Relaxed structures: Rb2FeI4

In Rb2FeI4, one I atom in 16 (site 1 of 4) was replaced by Cl, Br or Te. All runs used one cell of 28 atoms, in which the atoms and the lattice relaxed.

Rb2FeI4 (P21), spin-polarized, relaxed in r2SCAN:
{"group": "P2_1", "cell": {"a": 7.789, "b": 8.295, "c": 10.344, "beta": 109.52}, "sites": [["Fe", "2a", 0.2097, 0.0111, 0.791], ["I", "2a", 0.0048, 0.75, 0.7312], ["I", "2a", 0.0253, 0.7527, 0.2752], ["I", "2a", 0.3766, 0.031, 0.0583], ["I", "2a", 0.4173, 0.0171, 0.6365], ["Rb", "2a", 0.1996, 0.4911, 0.0414], ["Rb", "2a", 0.2828, 0.4853, 0.579]]}

Rb2FeI4 (P21), spin-polarized, relaxed in HSE06:
{"group": "P2_1", "cell": {"a": 8.129, "b": 8.486, "c": 10.177, "beta": 108.35}, "sites": [["Fe", "2a", 0.2239, 0.0136, 0.7995], ["I", "2a", 0.0159, 0.7422, 0.2658], ["I", "2a", 0.0348, 0.751, 0.7447], ["I", "2a", 0.3943, 0.0476, 0.0666], ["I", "2a", 0.4169, 0.0355, 0.6326], ["Rb", "2a", 0.2122, 0.4788, 0.0492], ["Rb", "2a", 0.2646, 0.4694, 0.5679]]}

Cl substituting for I (site 1 of 4) in Rb2FeI4 (P21), 1 in 16, spin-polarized, relaxed in r2SCAN:
28
Lattice="4.3918 0.0297 9.6832 -7.8429 8.2032 -0.0299 -7.807 -8.1682 -0.0951" pbc="T T T"
Rb -14.17 0.001 0.34
Rb -6.42 -0.146 0.414
I -5.087 -3.841 0.525
I -5.065 4.331 0.637
Fe -10.145 -0.072 1.942
Fe -2.389 0.179 1.972
Cl -8.893 -1.945 2.296
I -1.01 -2.019 2.479
I -8.548 -6.022 2.57
I -8.627 1.999 2.595
I -12.286 0.034 3.465
I -4.507 0.336 3.513
Rb -3.631 -4.215 4.036
Rb -3.482 4.233 4.059
Rb -7.653 -0.183 5.448
Rb 0.202 -0.099 5.553
I -6.744 4.302 6.041
I -6.751 -3.859 6.058
I -2.673 -1.979 6.944
I -10.287 2.09 6.994
I -2.452 2.077 7.076
I -2.696 6.202 7.112
Fe -1.043 -3.957 7.586
Fe -1.057 4.208 7.726
I -6.169 0.141 9.005
I 1.581 0.352 9.064
Rb -4.866 -3.972 9.242
Rb -4.922 3.962 9.192

Cl substituting for I (site 1 of 4) in Rb2FeI4 (P21), 1 in 16, spin-polarized, relaxed in PBEsol:
28
Lattice="4.1386 -0.031 9.6037 -7.553 7.9592 -0.0067 -7.5171 -7.9237 0.0288" pbc="T T T"
Rb -6.157 -0.096 0.417
Rb -13.678 0 0.424
I -4.966 -3.751 0.506
I -4.992 4.142 0.578
Fe -9.722 -0.071 2.032
Fe -2.203 0.18 2.071
Cl -8.501 -1.9 2.51
I -0.926 -1.991 2.63
I -8.27 1.974 2.678
I -8.122 -5.81 2.758
I -11.847 -0.033 3.503
I -4.348 0.336 3.487
Rb -3.624 -4.151 4.002
Rb -3.452 4.072 3.974
Rb -7.399 -0.233 5.473
Rb 0.229 -0.079 5.632
I -6.57 4.138 6.109
I -6.556 -3.835 6.218
I -2.709 -1.935 6.863
I -2.554 1.942 6.994
I -10.076 1.952 6.982
I -2.734 6 6.985
Fe -1.166 -3.89 7.53
Fe -1.187 4.028 7.619
I -5.966 0.016 9.072
I 1.563 0.276 9.117
Rb -4.819 3.847 9.228
Rb -4.756 -3.869 9.355

Cl substituting for I (site 1 of 4) in Rb2FeI4 (P21), 1 in 16, spin-polarized, relaxed in HSE06:
28
Lattice="4.6627 0.0452 9.7616 -8.1035 8.3358 -0.1186 -8.0676 -8.3007 -0.2088" pbc="T T T"
Rb -14.604 -0.054 0.182
Rb -6.583 -0.183 0.372
I -5.183 -3.871 0.508
I -5.174 4.476 0.589
Fe -10.516 -0.063 1.776
Fe -2.496 0.173 1.904
Cl -9.283 -1.973 2.083
I -1.098 -2.046 2.401
I -8.909 1.972 2.458
I -0.801 2.13 2.61
I -12.676 0.118 3.311
I -4.628 0.37 3.464
Rb -3.623 -4.327 4.059
Rb -3.527 4.266 4.056
Rb -7.838 -0.165 5.37
Rb 0.222 -0.146 5.512
I -6.869 -3.841 5.966
I -6.88 4.449 5.993
I -2.62 -2.041 6.999
I -10.442 2.146 6.953
I -2.339 2.13 7.124
I -2.632 6.276 7.105
Fe -0.932 -4.012 7.649
Fe -0.942 4.297 7.748
I -6.33 0.256 8.917
I 1.688 0.403 9.07
Rb -4.993 3.993 9.121
Rb -4.958 -4.055 9.159

Br substituting for I (site 1 of 4) in Rb2FeI4 (P21), 1 in 16, spin-polarized, relaxed in r2SCAN:
28
Lattice="4.3893 0.0144 9.6826 -7.8347 8.2366 -0.0445 -7.8271 -8.229 -0.0719" pbc="T T T"
Rb -6.409 -0.173 0.392
Rb -14.181 -0.058 0.362
I -5.092 -3.91 0.538
I -5.046 4.367 0.619
Fe -10.166 -0.016 1.932
Fe -2.4 0.162 1.972
Br -8.834 -2.01 2.387
I -1.027 -2.034 2.493
I -8.578 -6.099 2.58
I -8.618 2.025 2.59
I -12.286 0.074 3.484
I -4.523 0.342 3.503
Rb -3.64 -4.266 4.051
Rb -3.531 4.179 4.069
Rb -7.678 -0.235 5.435
Rb 0.19 -0.078 5.55
I -6.754 4.403 6.043
I -6.777 -3.94 6.063
I -2.682 -2.027 6.923
I -10.281 2.06 7.035
I -2.465 2.071 7.091
I -2.69 6.207 7.091
Fe -1.055 -4.004 7.598
Fe -1.06 4.209 7.711
I -6.18 0.118 9.003
I 1.58 0.307 9.059
Rb -4.875 -4.092 9.22
Rb -4.929 3.981 9.189

Br substituting for I (site 1 of 4) in Rb2FeI4 (P21), 1 in 16, spin-polarized, relaxed in PBEsol:
28
Lattice="4.121 -0.0121 9.6211 -7.5352 7.9764 0.0148 -7.5214 -7.9629 0.029" pbc="T T T"
Rb -6.152 -0.091 0.412
Rb -13.671 -0.037 0.435
I -4.967 -3.776 0.507
I -4.979 4.15 0.564
Fe -9.717 -0.024 2.067
Fe -2.205 0.158 2.073
Br -8.403 -1.962 2.588
I -0.915 -2.003 2.639
I -8.254 2.005 2.716
I -8.145 -5.862 2.757
I -11.849 -0.014 3.523
I -4.35 0.299 3.49
Rb -3.637 -4.142 4.01
Rb -3.502 4.041 4.001
Rb -7.366 -0.178 5.56
Rb 0.211 -0.078 5.64
I -6.58 -3.842 6.215
I -6.576 4.145 6.151
I -2.729 -1.936 6.886
I -10.081 1.961 7.02
I -2.565 1.96 7.012
I -2.736 6.033 6.987
Fe -1.19 -3.896 7.552
Fe -1.201 4.055 7.622
I -5.969 0.058 9.124
I 1.552 0.26 9.133
Rb -4.777 -3.937 9.336
Rb -4.814 3.885 9.267

Br substituting for I (site 1 of 4) in Rb2FeI4 (P21), 1 in 16, spin-polarized, relaxed in HSE06:
28
Lattice="4.6533 0.0136 9.7526 -8.0926 8.3872 -0.1426 -8.0768 -8.3716 -0.1718" pbc="T T T"
Rb -14.598 -0.105 0.207
Rb -6.571 -0.216 0.353
I -5.184 -3.937 0.519
I -5.141 4.533 0.579
Fe -10.525 0.006 1.766
Fe -2.506 0.167 1.908
Br -9.202 -2.022 2.204
I -1.125 -2.058 2.413
I -8.893 2.018 2.444
I -0.797 2.116 2.599
I -12.664 0.176 3.33
I -4.643 0.406 3.459
Rb -3.63 -4.402 4.078
Rb -3.566 4.188 4.069
Rb -7.899 -0.277 5.299
Rb 0.208 -0.131 5.507
I -6.893 -3.947 5.98
I -6.88 4.57 5.981
I -2.633 -2.11 6.962
I -10.42 2.111 6.988
I -2.355 2.116 7.142
I -2.64 6.269 7.087
Fe -0.94 -4.067 7.647
Fe -0.949 4.292 7.737
I -6.33 0.202 8.903
Rb -4.954 -4.21 9.14
I 1.676 0.361 9.06
Rb -5.008 4.006 9.108

Te substituting for I (site 1 of 4) in Rb2FeI4 (P21), 1 in 16, spin-polarized, relaxed in r2SCAN:
28
Lattice="4.3225 0.0143 9.7588 -7.7651 8.2438 -0.0229 -7.8193 -8.2951 -0.0234" pbc="T T T"
Rb -14.195 -0.134 0.377
Rb -6.344 -0.142 0.374
I -5.058 -3.947 0.524
I -5.076 4.336 0.583
Fe -10.038 -0.067 2.049
Fe -2.369 0.108 2.023
I -8.557 -6.202 2.632
Te -8.723 -2.063 2.58
I -0.997 -2.07 2.624
I -8.587 2.054 2.653
I -12.246 0.105 3.477
I -4.514 0.207 3.526
Rb -3.725 -4.235 4.087
Rb -3.595 4.077 4.096
Rb -7.604 -0.183 5.616
Rb 0.184 -0.073 5.629
I -6.787 -4.082 6.199
I -6.736 4.335 6.15
I -2.719 -2.046 7
I -10.504 -2.071 7.066
I -10.288 2.035 7.118
I -2.538 2.058 7.139
Fe -1.121 -4.043 7.673
Fe -1.114 4.196 7.739
I -6.231 0.164 9.222
I 1.6 0.254 9.172
Rb -4.911 -4.17 9.332
Rb -4.897 4.076 9.311

Te substituting for I (site 1 of 4) in Rb2FeI4 (P21), 1 in 16, spin-polarized, relaxed in PBEsol:
28
Lattice="4.0639 0.0135 9.6866 -7.4817 7.9889 0.0572 -7.5062 -8.0124 0.0455" pbc="T T T"
Rb -6.142 -0.066 0.401
I -4.958 -3.844 0.464
Rb -13.627 -0.068 0.455
I -4.998 4.11 0.546
Fe -2.184 0.122 2.108
Fe -9.606 -0.083 2.198
Te -8.23 -2.026 2.747
I -0.88 -2.02 2.696
I -8.135 -5.943 2.802
I -8.252 2.053 2.811
I -4.34 0.261 3.492
I -11.819 0.025 3.558
Rb -3.734 -4.077 4.003
Rb -3.546 4.052 4.027
Rb -7.292 -0.099 5.72
Rb 0.211 -0.053 5.701
I -6.597 -3.927 6.325
I -6.558 4.132 6.259
I -2.746 -1.93 6.928
I -2.627 1.979 7.036
I -10.242 -1.941 7.077
I -10.106 1.972 7.08
Fe -1.245 -3.919 7.585
Fe -1.254 4.062 7.667
I 1.536 0.216 9.227
I -5.974 0.13 9.307
Rb -4.798 -3.967 9.429
Rb -4.803 3.932 9.393

Te substituting for I (site 1 of 4) in Rb2FeI4 (P21), 1 in 16, spin-polarized, relaxed in HSE06:
28
Lattice="4.6529 0.0077 9.7871 -8.0595 8.4549 -0.1614 -8.0971 -8.4898 -0.1593" pbc="T T T"
Rb -14.634 -0.22 0.181
Rb -6.541 -0.249 0.323
I -5.147 -3.915 0.511
I -5.163 4.586 0.544
Fe -10.436 -0.003 1.8
Fe -2.494 0.117 1.907
Te -9.241 -2.08 2.272
I -8.866 2.048 2.427
I -1.142 -2.112 2.478
I -0.759 2.052 2.564
I -12.628 0.309 3.253
I -4.638 0.309 3.456
Rb -3.667 -4.442 4.102
Rb -3.585 4.025 4.093
Rb -7.902 -0.333 5.332
Rb 0.2 -0.181 5.521
I -6.912 -4.032 6.013
I -6.854 4.606 5.992
I -2.654 -2.178 6.989
I -10.345 2.099 7.02
I -2.647 6.289 7.072
I -2.336 2.108 7.176
Fe -0.942 -4.112 7.69
Fe -0.958 4.318 7.739
I -6.359 0.343 9.031
Rb -4.972 -4.393 9.142
I 1.715 0.38 9.094
Rb -4.969 4.081 9.129
